Orthorhombic Sr2AgHg from first principles

This crystal was modelled from Sr2AgZn (Amm2) by replacing Zn by Hg.

r2SCAN: meta-GGA DFT (our DFT code), gave the structure
HSE06: hybrid DFT (our DFT code), relaxed for itself
PBEsol: plane-wave DFT (our DFT code), relaxed for itself
PET-OMAD-S: machine-learned potential, relaxed for itself

Computing times, on virtual CPUs of a shared AMD EPYC server
Method | k-points | One run
r2SCAN (our DFT code) | 9×10×10 | 2.1 min on 1 CPU
PBEsol (our DFT code) | 9×10×10 | 67 s on 1 CPU
TPSS (VASP) | 9×10×10 | not given
MN15-L (VASP) | 9×10×10 | not given
HSE06 (our DFT code) | 7×8×8 | 70 s on 6 CPUs
PET-OMAD-S | n/a | under 1 s on 1 CPU
One run is the wall time to compute the 4-atom cell from scratch, at fixed geometry with those k-points, plus any analysis of its bands, orbitals and charges, which differs between methods.

The Fermi velocity is from interpolated bands, which at times puts it 10 to 20% too low. HSE06 tends to make a metal's bands too wide and its moments too large, so a GGA is often nearer to measurement. The density of states is a broadened average over interpolated bands, and can be 20% or more from the value at the Fermi level itself.

The crystal is orthorhombic (Amm2). Its primitive cell in POSCAR format:
Sr2AgHg
1.0
4.9172 0 0
0 2.1927 6.0334
0 -2.1927 6.0334
Hg Sr Ag
1 2 1
Direct
0.5 0.4302 0.4302
0 0.9973 0.9973
0.5 0.7167 0.7167
0 0.2854 0.2854

Property | r2SCAN | HSE06 | PBEsol | PET-OMAD-S
Formation energy (eV/atom) | −0.423 | −0.396 | −0.416 | −0.405
Volume per atom (Å³) | 32.53 | 33.75 | 31.18 | 31.38
Bulk modulus (GPa) | n/a | 27 | 31 | 28
Density of states at E_F (states/eV per atom) | 0.66 | 0.59 | 0.68 | n/a
Shear modulus (GPa) | n/a | 11 | 12 | 13
Debye temperature from elasticity (K) | n/a | 142 | 145 | 150
Highest phonon at Γ (cm⁻¹) | 117 | 112 | 118 | 118
Mean Fermi velocity (10⁵ m/s) | 4.4 | 5.2 | 4.1 | n/a

It has no band gap in r2SCAN. It has none in HSE06 either.

At 0 K, r2SCAN finds no imaginary vibration at the zone centre.